Computed properties of SnHg3Se2Te2 (Fmm2)

SnHg3Se2Te2 was built from Pb2SeTe (Pmm2) by replacing 25% of the Pb by Sn in an ordered pattern, then replacing Pb by Hg.

Method
The geometry is from r2SCAN (our DFT code, 500 eV cutoff) under symmetry constraints. Values from the hybrid HSE06 (our DFT code) and PBEsol (our DFT code) follow a separate relaxation.

Computing times, on virtual CPUs of a shared AMD EPYC server
Method | k-points | One run
r2SCAN (our DFT code) | 6×6×6 | 1.7 min on 1 CPU
PBEsol (our DFT code) | 6×6×6 | 65 s on 1 CPU
MGGAC (VASP) | 6×6×6 | not given
rSCAN (GPAW) | 6×6×6 | not given
M06-SX (VASP) | 4×4×4 | not given
HSE06 (our DFT code) | 6×6×6 | 79 s on 8 CPUs
One run is the wall time to compute the 8-atom cell from scratch, at fixed geometry with those k-points, plus any analysis of its bands, orbitals and charges, which differs between methods.

A machine-learned potential finds that this structure, once disturbed, distorts and gains at least 34 meV per atom. HSE06 tends to make a metal's bands too wide and its moments too large, so a GGA is often nearer to measurement. The density of states is a broadened average over interpolated bands, and can be 20% or more from the value at the Fermi level itself.

Structure
The crystal is orthorhombic (Fmm2). Its primitive cell in extended XYZ format, in Å:
8
Lattice="0 -4.2229 4.3073 0 4.2229 4.3073 -5.9658 4.2229 0" pbc="T T T"
Se 0 -2.188 2.468
Se 0 2.188 2.468
Te -3.048 4.223 4.588
Te -2.918 0 4.588
Sn 0 0 8.58
Hg 0 0 4.324
Hg -2.983 2.111 2.399
Hg -2.983 2.111 6.706

Properties
Method | Formation energy (eV/atom) | Volume per atom (Å³) | Bulk modulus (GPa) | Density of states at E_F (states/eV per atom)
r2SCAN | −0.164 | 27.13 | n/a | 0.34
HSE06 | −0.162 | 27.04 | n/a | 0.26
PBEsol | −0.165 | 25.82 | 53 | 0.38

It has no band gap in r2SCAN. It has none in HSE06 either. The machine-learned potential MACE-MPA-0 disagrees on the bulk modulus, giving 16 GPa. r2SCAN+SOC in our DFT code has no result, as its electronic state failed the program's own checks.

Stability
At 0 K, r2SCAN finds no imaginary vibration at the zone centre, though the machine-learned potential MACE-MPA-0 finds it unstable, with imaginary vibration in a supercell of 64 atoms (down to 53i cm⁻¹).